Relaxed structures: NbS2

A uniaxial stress strained NbS2 along [11-20]. Positive strain is tensile. The atoms and the rest of the lattice relaxed, so that the only stress is the imposed one.

NbS2 (R3m), +1% uniaxial strain along [11-20], relaxed in r2SCAN+D3(BJ) (VASP):
{"group": "Cm", "cell": {"a": 5.744, "b": 3.363, "c": 6.347, "beta": 107.83}, "sites": [["Nb", "2a", 0.001, 0, 0.0002], ["S", "2a", 0.0795, 0.5, 0.7434], ["S", "2a", 0.2528, 0.5, 0.256]]}

NbS2 (R3m), +1% uniaxial strain along [11-20], relaxed in rev-vdW-DF2 (VASP):
{"group": "Cm", "cell": {"a": 5.733, "b": 3.355, "c": 6.31, "beta": 107.84}, "sites": [["Nb", "2a", 0.0009, 0, 0.0003], ["S", "2a", 0.0784, 0.5, 0.7392], ["S", "2a", 0.2539, 0.5, 0.26]]}

NbS2 (R3m), +1% uniaxial strain along [11-20], relaxed in LDA (SIESTA):
{"group": "Cm", "cell": {"a": 5.656, "b": 3.31, "c": 6.096, "beta": 108.2}, "sites": [["Nb", "2a", 0.001, 0, 0.0005], ["S", "2a", 0.0757, 0.5, 0.7308], ["S", "2a", 0.2565, 0.5, 0.2683]]}

NbS2 (R3m), +2% uniaxial strain along [11-20], relaxed in r2SCAN+D3(BJ) (VASP):
{"group": "Cm", "cell": {"a": 5.722, "b": 3.396, "c": 6.348, "beta": 108.0}, "sites": [["Nb", "2a", 0.4981, 0.5, 0.9997], ["S", "2a", 0.2468, 0, 0.7444], ["S", "2a", 0.4219, 0, 0.2563]]}

NbS2 (R3m), +2% uniaxial strain along [11-20], relaxed in rev-vdW-DF2 (VASP):
{"group": "Cm", "cell": {"a": 5.711, "b": 3.389, "c": 6.312, "beta": 108.08}, "sites": [["Nb", "2a", 0.0017, 0, 0.0003], ["S", "2a", 0.0767, 0.5, 0.7395], ["S", "2a", 0.2548, 0.5, 0.2597]]}

NbS2 (R3m), +2% uniaxial strain along [11-20], relaxed in LDA (SIESTA):
{"group": "Cm", "cell": {"a": 5.636, "b": 3.343, "c": 6.094, "beta": 108.31}, "sites": [["Nb", "2a", 0.4982, 0.5, 0.9995], ["S", "2a", 0.2433, 0, 0.7321], ["S", "2a", 0.4253, 0, 0.2689]]}

NbS2 (R3m), +3% uniaxial strain along [11-20], relaxed in r2SCAN+D3(BJ) (VASP):
{"group": "Cm", "cell": {"a": 5.699, "b": 3.429, "c": 6.348, "beta": 108.16}, "sites": [["Nb", "2a", 0.0028, 0, 0.0003], ["S", "2a", 0.0767, 0.5, 0.744], ["S", "2a", 0.2537, 0.5, 0.2553]]}

NbS2 (R3m), +3% uniaxial strain along [11-20], relaxed in rev-vdW-DF2 (VASP):
{"group": "Cm", "cell": {"a": 5.689, "b": 3.422, "c": 6.311, "beta": 108.25}, "sites": [["Nb", "2a", 0.0025, 0, 0.0004], ["S", "2a", 0.0753, 0.5, 0.7398], ["S", "2a", 0.2554, 0.5, 0.2595]]}

NbS2 (R3m), +3% uniaxial strain along [11-20], relaxed in LDA (SIESTA):
{"group": "Cm", "cell": {"a": 5.614, "b": 3.375, "c": 6.091, "beta": 108.46}, "sites": [["Nb", "2a", 0.0026, 0, 0.0005], ["S", "2a", 0.0734, 0.5, 0.7314], ["S", "2a", 0.2572, 0.5, 0.2677]]}

NbS2 (R3m), +3% uniaxial strain along [11-20], other dimensions held, relaxed in r2SCAN+D3(BJ) (VASP):
{"group": "Cm", "cell": {"a": 5.766, "b": 3.429, "c": 6.346, "beta": 107.63}, "sites": [["Nb", "2a", 0.4979, 0.5, 0.9997], ["S", "2a", 0.2497, 0, 0.7462], ["S", "2a", 0.4192, 0, 0.2545]]}

NbS2 (R3m), +3% uniaxial strain along [11-20], other dimensions held, relaxed in rev-vdW-DF2 (VASP):
{"group": "Cm", "cell": {"a": 5.754, "b": 3.422, "c": 6.313, "beta": 107.69}, "sites": [["Nb", "2a", 0.4982, 0.5, 0.9997], ["S", "2a", 0.2482, 0, 0.7423], ["S", "2a", 0.4204, 0, 0.2585]]}

NbS2 (R3m), +3% uniaxial strain along [11-20], other dimensions held, relaxed in LDA (SIESTA):
{"group": "Cm", "cell": {"a": 5.676, "b": 3.375, "c": 6.104, "beta": 108.06}, "sites": [["Nb", "2a", 0.4981, 0.5, 0.9995], ["S", "2a", 0.2457, 0, 0.7343], ["S", "2a", 0.423, 0, 0.2666]]}
